Relaxed structures: HfSn3S7Se

In HfSn3S7Se, one S atom in 14 (site 5 of 7) was replaced by As or Sb. All runs used one cell of 24 atoms, in which the atoms and the lattice relaxed.

As substituting for S (site 5 of 7) in HfSn3S7Se (Cm), 1 in 14, spin-polarized, relaxed in r2SCAN+D3(BJ):
24
Lattice="0.003 7.3569 -0.0004 -1.5976 -3.6795 6.2749 10.62 1.8428 6.0575" pbc="T T T"
S 1.136 5.516 1.282
S 1.062 1.839 1.476
Hf -0.636 5.518 2.995
Hf -0.8 1.841 3.225
S 3.863 3.684 3.18
S 3.863 7.356 3.175
S 0.269 -0.05 4.535
S 0.262 3.732 4.539
Sn 4.993 1.838 4.575
Sn 4.993 5.523 4.578
S 6.124 0.002 5.995
S 6.156 3.679 5.974
Sn 10.457 1.885 6.093
Sn 10.465 5.475 6.086
Se 2.917 1.847 6.28
Se 2.915 5.513 6.291
Sn 4.195 0.001 7.734
Sn 4.199 3.68 7.741
S 8.632 1.819 7.946
S 8.638 5.545 7.94
S 5.338 -1.838 9.139
S 5.34 1.838 9.136
As 7.657 0 10.864
S 7.863 3.68 10.932

As substituting for S (site 5 of 7) in HfSn3S7Se (Cm), 1 in 14, spin-polarized, relaxed in rVV10 (doubtful: it relaxed to a cell whose proportions differ from the given one's by over 8%):
24
Lattice="0.0028 7.5095 0.0003 -1.6641 -3.7551 6.4197 10.3551 1.8815 6.018" pbc="T T T"
S 1.117 5.63 1.29
S 1.05 1.877 1.503
Hf -0.64 5.633 3.059
S 3.7 3.762 3.18
S 3.714 7.508 3.167
Hf -0.799 1.88 3.293
S 0.254 -0.053 4.6
Sn 4.847 1.878 4.614
S 0.243 3.81 4.607
Sn 4.843 5.636 4.619
Sn 10.142 1.926 6.036
S 6.044 3.757 6.038
Sn 10.148 5.587 6.032
S 5.994 0.002 6.062
Se 2.717 1.889 6.353
Se 2.712 5.625 6.372
Sn 4.013 0.002 7.843
Sn 4.033 3.756 7.852
S 8.331 1.854 7.972
S 8.336 5.664 7.966
S 5.185 -1.857 9.302
S 5.186 1.86 9.298
As 7.285 0.002 10.844
S 7.537 3.757 10.934

Sb substituting for S (site 5 of 7) in HfSn3S7Se (Cm), 1 in 14, relaxed in r2SCAN+D3(BJ):
24
Lattice="0.003 7.3771 0.0026 -1.5274 -3.6869 6.415 10.4725 1.8512 6.2631" pbc="T T T"
S 1.174 5.53 1.299
S 1.017 1.847 1.547
Hf -0.474 5.53 3.05
S 3.875 3.695 3.294
S 3.759 7.381 3.345
Hf -0.76 1.841 3.367
S 0.242 -0.089 4.695
Sn 5.013 1.834 4.667
S 0.26 3.768 4.689
Sn 5.007 5.552 4.671
S 6.367 3.692 5.995
S 6.133 0.003 6.114
Sn 10.265 1.895 6.334
Sn 10.253 5.5 6.34
Se 2.957 1.834 6.396
Se 2.949 5.556 6.413
Sn 4.233 0.005 7.902
Sn 4.028 3.695 7.994
S 8.535 1.78 8.321
S 8.53 5.611 8.33
S 5.366 -1.857 9.306
S 5.366 1.868 9.304
Sb 7.035 0.013 11.127
S 7.773 3.7 11.253

Sb substituting for S (site 5 of 7) in HfSn3S7Se (Cm), 1 in 14, relaxed in rVV10 (doubtful: it relaxed to a cell whose proportions differ from the given one's by over 8%):
24
Lattice="-0.0116 7.5049 -0.0012 -1.5644 -3.7511 6.6233 10.4955 1.8592 6.3976" pbc="T T T"
Sn -0.008 0.066 0.109
S 1.27 5.63 1.418
S 1.139 1.893 1.759
Hf -0.435 5.634 3.147
S 3.804 3.739 3.391
S 3.701 7.487 3.419
Hf -0.768 1.876 3.474
S 0.321 -0.068 4.774
Sn 4.924 1.832 4.819
S 0.36 3.827 4.763
Sn 4.898 5.642 4.826
S 6.34 3.735 6.153
S 6.107 -0.017 6.293
Se 2.786 1.815 6.546
Sn 10.441 5.566 6.504
Se 2.752 5.666 6.584
Sn 4.122 -0.013 8.109
Sn 3.919 3.74 8.098
S 8.585 1.791 8.536
S 8.563 5.694 8.562
S 5.417 -1.849 9.705
S 5.414 1.817 9.694
Sb 6.655 -0.007 11.01
S 7.793 3.755 11.521
